Crystal record: Fe2OS (R-3m)

The starting structure is that of FeO (Fm-3m), with half of the O replaced by S in one ordered arrangement.

The geometry is from PBEsol (VASP, 520 eV cutoff) under symmetry constraints.

Computing times, on virtual CPUs of a shared server
Method | k-points | One run
PBEsol (VASP) | 14×14×14 | 4.8 min on 2 CPUs
One run is the wall time to compute the 4-atom cell from scratch, at fixed geometry with those k-points, plus any analysis of its bands, orbitals and charges, which differs between methods.

A machine-learned potential finds that this structure, once disturbed, distorts and gains at least 24 meV per atom. The density of states is a broadened average over interpolated bands, and can be 20% or more from the value at the Fermi level itself. The formation energy's elemental references include the S8 molecule. The Fermi velocity is from interpolated bands, which at times puts it 10 to 20% too low. Bulk Fe2OS was computed with parallel spins. At its relaxed geometry under PBEsol, the lower of two antiparallel starts ends about 115 meV per magnetic atom lower, so the moment, gap and stability given are not the ground state's.

The crystal is trigonal, R-3m (No. 166, hexagonal axes), with a = 3.220 Å, c = 15.236 Å. Its sites are O 3b (0, 0, 1/2); S 3a (0, 0, 0); Fe 6c (0, 0, 0.2299).

Property | PBEsol
Formation energy (eV/atom) | −0.442
Spin moment per atom (μB) | 1.59
Volume per atom (Å³) | 11.40
Density of states at E_F (states/eV per atom) | 1.08
Mean Fermi velocity (10⁵ m/s) | 2.2

It has no band gap in PBEsol, and the states at the Fermi level are mainly Fe d. Local-orbital vdW-DF in the program SIESTA disagrees on the volume per atom, giving 13.08 Å³. The machine-learned potential SevenNet-l3i5 has no result, as it relaxes the parent to another structure.